Relaxed structures: KAuC2

In KAuC2, one Au atom in 8 was replaced by Ag, Cd or Hg. All runs used one cell of 32 atoms, in which the atoms and the lattice relaxed.

KAuC2 (P4/mmm), relaxed in r2SCAN:
{"group": "P4/mmm", "cell": {"a": 4.252, "c": 5.193}, "sites": [["Au", "1d", 0.5, 0.5, 0.5], ["C", "2h", 0.5, 0.5, 0.1193], ["K", "1a", 0, 0, 0]]}

KAuC2 (P4/mmm), relaxed in r2SCAN+SOC:
{"group": "P4/mmm", "cell": {"a": 4.251, "c": 5.18}, "sites": [["Au", "1d", 0.5, 0.5, 0.5], ["C", "2h", 0.5, 0.5, 0.1196], ["K", "1a", 0, 0, 0]]}

Ag substituting for Au in KAuC2 (P4/mmm), 1 in 8, relaxed in r2SCAN:
{"group": "I4/mmm", "cell": {"a": 12.025, "c": 10.409}, "sites": [["Ag", "2b", 0, 0, 0.5], ["Au", "2a", 0, 0, 0], ["Au", "4c", 0, 0.5, 0], ["Au", "8h", 0.2492, 0.2492, 0.5], ["C", "4e", 0, 0, 0.1888], ["C", "4e", 0, 0, 0.3075], ["C", "8g", 0, 0.5, 0.1904], ["C", "16m", 0.2496, 0.2496, 0.3096], ["K", "16n", 0, 0.2498, 0.2462]]}

Ag substituting for Au in KAuC2 (P4/mmm), 1 in 8, relaxed in PBEsol:
{"group": "I4/mmm", "cell": {"a": 11.953, "c": 10.377}, "sites": [["Ag", "2b", 0, 0, 0.5], ["Au", "2a", 0, 0, 0], ["Au", "4c", 0, 0.5, 0], ["Au", "8h", 0.2495, 0.2495, 0.5], ["C", "4e", 0, 0, 0.1886], ["C", "4e", 0, 0, 0.3085], ["C", "8g", 0, 0.5, 0.1899], ["C", "16m", 0.2497, 0.2497, 0.3101], ["K", "16n", 0, 0.2498, 0.2471]]}

Ag substituting for Au in KAuC2 (P4/mmm), 1 in 8, relaxed in r2SCAN+SOC:
{"group": "I4/mmm", "cell": {"a": 12.022, "c": 10.385}, "sites": [["Ag", "2b", 0, 0, 0.5], ["Au", "2a", 0, 0, 0], ["Au", "4c", 0, 0.5, 0], ["Au", "8h", 0.2492, 0.2492, 0.5], ["C", "4e", 0, 0, 0.1884], ["C", "4e", 0, 0, 0.3075], ["C", "8g", 0, 0.5, 0.1903], ["C", "16m", 0.2496, 0.2496, 0.3097], ["K", "16n", 0, 0.2498, 0.2459]]}

Ag substituting for Au in KAuC2 (P4/mmm), 1 in 8, relaxed in HSE06:
{"group": "I4/mmm", "cell": {"a": 12.222, "c": 10.434}, "sites": [["Ag", "2b", 0, 0, 0.5], ["Au", "2a", 0, 0, 0], ["Au", "4c", 0, 0.5, 0], ["Au", "8h", 0.2493, 0.2493, 0.5], ["C", "4e", 0, 0, 0.1889], ["C", "4e", 0, 0, 0.307], ["C", "8g", 0, 0.5, 0.1908], ["C", "16m", 0.2496, 0.2496, 0.3092], ["K", "16n", 0, 0.2497, 0.2468]]}

Cd substituting for Au in KAuC2 (P4/mmm), 1 in 8, relaxed in r2SCAN:
{"group": "I4/mmm", "cell": {"a": 11.957, "c": 10.403}, "sites": [["Au", "2a", 0, 0, 0], ["Au", "4c", 0, 0.5, 0], ["Au", "8h", 0.2456, 0.2456, 0.5], ["C", "4e", 0, 0, 0.1878], ["C", "4e", 0, 0, 0.3068], ["C", "8g", 0, 0.5, 0.1904], ["C", "16m", 0.2478, 0.2478, 0.3096], ["Cd", "2b", 0, 0, 0.5], ["K", "16n", 0, 0.2525, 0.2295]]}

Cd substituting for Au in KAuC2 (P4/mmm), 1 in 8, relaxed in PBEsol:
{"group": "I4/mmm", "cell": {"a": 11.874, "c": 10.373}, "sites": [["Au", "2a", 0, 0, 0], ["Au", "4c", 0, 0.5, 0], ["Au", "8h", 0.2456, 0.2456, 0.5], ["C", "4e", 0, 0, 0.1875], ["C", "4e", 0, 0, 0.3076], ["C", "8g", 0, 0.5, 0.1899], ["C", "16m", 0.2479, 0.2479, 0.3102], ["Cd", "2b", 0, 0, 0.5], ["K", "16n", 0, 0.2527, 0.2309]]}

Cd substituting for Au in KAuC2 (P4/mmm), 1 in 8, relaxed in r2SCAN+SOC:
{"group": "I4/mmm", "cell": {"a": 11.955, "c": 10.378}, "sites": [["Au", "2a", 0, 0, 0], ["Au", "4c", 0, 0.5, 0], ["Au", "8h", 0.2455, 0.2455, 0.5], ["C", "4e", 0, 0, 0.1875], ["C", "4e", 0, 0, 0.3068], ["C", "8g", 0, 0.5, 0.1902], ["C", "16m", 0.2478, 0.2478, 0.3098], ["Cd", "2b", 0, 0, 0.5], ["K", "16n", 0, 0.2531, 0.2295]]}

Cd substituting for Au in KAuC2 (P4/mmm), 1 in 8, relaxed in HSE06:
{"group": "I4/mmm", "cell": {"a": 12.155, "c": 10.424}, "sites": [["Au", "2a", 0, 0, 0], ["Au", "4c", 0, 0.5, 0], ["Au", "8h", 0.246, 0.246, 0.5], ["C", "4e", 0, 0, 0.1882], ["C", "4e", 0, 0, 0.3067], ["C", "8g", 0, 0.5, 0.1907], ["C", "16m", 0.2481, 0.2481, 0.3093], ["Cd", "2b", 0, 0, 0.5], ["K", "16n", 0, 0.2529, 0.2327]]}

Hg substituting for Au in KAuC2 (P4/mmm), 1 in 8, relaxed in r2SCAN:
{"group": "I4/mmm", "cell": {"a": 11.97, "c": 10.384}, "sites": [["Au", "2a", 0, 0, 0], ["Au", "4c", 0, 0.5, 0], ["Au", "8h", 0.2464, 0.2464, 0.5], ["C", "4e", 0, 0, 0.1891], ["C", "4e", 0, 0, 0.3085], ["C", "8g", 0, 0.5, 0.1903], ["C", "16m", 0.2482, 0.2482, 0.3097], ["Hg", "2b", 0, 0, 0.5], ["K", "16n", 0, 0.2525, 0.2324]]}

Hg substituting for Au in KAuC2 (P4/mmm), 1 in 8, relaxed in PBEsol:
{"group": "I4/mmm", "cell": {"a": 11.887, "c": 10.356}, "sites": [["Au", "2a", 0, 0, 0], ["Au", "4c", 0, 0.5, 0], ["Au", "8h", 0.2465, 0.2465, 0.5], ["C", "4e", 0, 0, 0.1886], ["C", "4e", 0, 0, 0.309], ["C", "8g", 0, 0.5, 0.1898], ["C", "16m", 0.2482, 0.2482, 0.3103], ["Hg", "2b", 0, 0, 0.5], ["K", "16n", 0, 0.2528, 0.2328]]}

Hg substituting for Au in KAuC2 (P4/mmm), 1 in 8, relaxed in r2SCAN+SOC:
{"group": "I4/mmm", "cell": {"a": 11.97, "c": 10.357}, "sites": [["Au", "2a", 0, 0, 0], ["Au", "4c", 0, 0.5, 0], ["Au", "8h", 0.2464, 0.2464, 0.5], ["C", "4e", 0, 0, 0.189], ["C", "4e", 0, 0, 0.3087], ["C", "8g", 0, 0.5, 0.1902], ["C", "16m", 0.2482, 0.2482, 0.3099], ["Hg", "2b", 0, 0, 0.5], ["K", "16n", 0, 0.2527, 0.2327]]}

Hg substituting for Au in KAuC2 (P4/mmm), 1 in 8, relaxed in HSE06:
{"group": "I4/mmm", "cell": {"a": 12.171, "c": 10.404}, "sites": [["Au", "2a", 0, 0, 0], ["Au", "4c", 0, 0.5, 0], ["Au", "8h", 0.2469, 0.2469, 0.5], ["C", "4e", 0, 0, 0.1896], ["C", "4e", 0, 0, 0.3084], ["C", "8g", 0, 0.5, 0.1907], ["C", "16m", 0.2485, 0.2485, 0.3094], ["Hg", "2b", 0, 0, 0.5], ["K", "16n", 0, 0.253, 0.235]]}
